Relaxed structures: URe2

Biaxial strain was applied to URe2 in the (001) plane. Positive strain is tensile. The atoms and the rest of the lattice relaxed, so that the only stress is the imposed one.

URe2 (Cmcm), unstable to distortion according to a learned potential, relaxed in r2SCAN:
{"group": "Cmcm", "cell": {"a": 5.841, "b": 8.899, "c": 8.255}, "sites": [["Re", "4b", 0, 0.5, 0], ["Re", "4c", 0, 0.3242, 0.25], ["Re", "8g", 0.2464, 0.0863, 0.25], ["U", "8f", 0, 0.1624, 0.5866]]}

URe2 (Cmcm), unstable to distortion according to a learned potential, relaxed in PBEsol:
{"group": "Cmcm", "cell": {"a": 5.778, "b": 8.894, "c": 8.194}, "sites": [["Re", "4b", 0, 0.5, 0], ["Re", "4c", 0, 0.3254, 0.75], ["Re", "8g", 0.2465, 0.0873, 0.75], ["U", "8f", 0, 0.1613, 0.0858]]}

URe2 (Cmcm), +1% biaxial strain in the (001) plane, relaxed in r2SCAN:
{"group": "Cmcm", "cell": {"a": 5.9, "b": 8.988, "c": 8.155}, "sites": [["Re", "4b", 0, 0.5, 0], ["Re", "4c", 0, 0.324, 0.25], ["Re", "8g", 0.2472, 0.0874, 0.25], ["U", "8f", 0, 0.161, 0.586]]}

URe2 (Cmcm), +1% biaxial strain in the (001) plane, relaxed in PBEsol:
{"group": "Cmcm", "cell": {"a": 5.836, "b": 8.983, "c": 8.099}, "sites": [["Re", "4b", 0, 0.5, 0], ["Re", "4c", 0, 0.325, 0.75], ["Re", "8g", 0.2472, 0.0882, 0.75], ["U", "8f", 0, 0.1602, 0.0852]]}

URe2 (Cmcm), +2% biaxial strain in the (001) plane, relaxed in r2SCAN:
{"group": "Cmcm", "cell": {"a": 5.958, "b": 9.077, "c": 8.061}, "sites": [["Re", "4b", 0, 0.5, 0], ["Re", "4c", 0, 0.3236, 0.25], ["Re", "8g", 0.2478, 0.0883, 0.25], ["U", "8f", 0, 0.1603, 0.5856]]}

URe2 (Cmcm), +2% biaxial strain in the (001) plane, relaxed in PBEsol:
{"group": "Cmcm", "cell": {"a": 5.894, "b": 9.072, "c": 8.011}, "sites": [["Re", "4b", 0, 0.5, 0], ["Re", "4c", 0, 0.3245, 0.25], ["Re", "8g", 0.2477, 0.0889, 0.25], ["U", "8f", 0, 0.1595, 0.5845]]}

URe2 (Cmcm), +3% biaxial strain in the (001) plane, relaxed in r2SCAN:
{"group": "Cmcm", "cell": {"a": 6.016, "b": 9.166, "c": 7.975}, "sites": [["Re", "4b", 0, 0.5, 0], ["Re", "4c", 0, 0.3231, 0.25], ["Re", "8g", 0.2484, 0.089, 0.25], ["U", "8f", 0, 0.1597, 0.5848]]}

URe2 (Cmcm), +3% biaxial strain in the (001) plane, relaxed in PBEsol:
{"group": "Cmcm", "cell": {"a": 5.952, "b": 9.161, "c": 7.929}, "sites": [["Re", "4b", 0, 0.5, 0], ["Re", "4c", 0, 0.324, 0.75], ["Re", "8g", 0.2483, 0.0894, 0.75], ["U", "8f", 0, 0.159, 0.0834]]}

URe2 (Cmcm), +3% biaxial strain in the (001) plane, other dimensions held, relaxed in r2SCAN:
{"group": "Cmcm", "cell": {"a": 6.016, "b": 9.166, "c": 8.255}, "sites": [["Re", "4b", 0, 0.5, 0], ["Re", "4c", 0, 0.3226, 0.25], ["Re", "8g", 0.247, 0.0863, 0.25], ["U", "8f", 0, 0.1644, 0.5892]]}

URe2 (Cmcm), +3% biaxial strain in the (001) plane, other dimensions held, relaxed in PBEsol:
{"group": "Cmcm", "cell": {"a": 5.952, "b": 9.161, "c": 8.194}, "sites": [["Re", "4b", 0, 0.5, 0], ["Re", "4c", 0, 0.324, 0.75], ["Re", "8g", 0.2474, 0.0875, 0.75], ["U", "8f", 0, 0.1623, 0.0872]]}
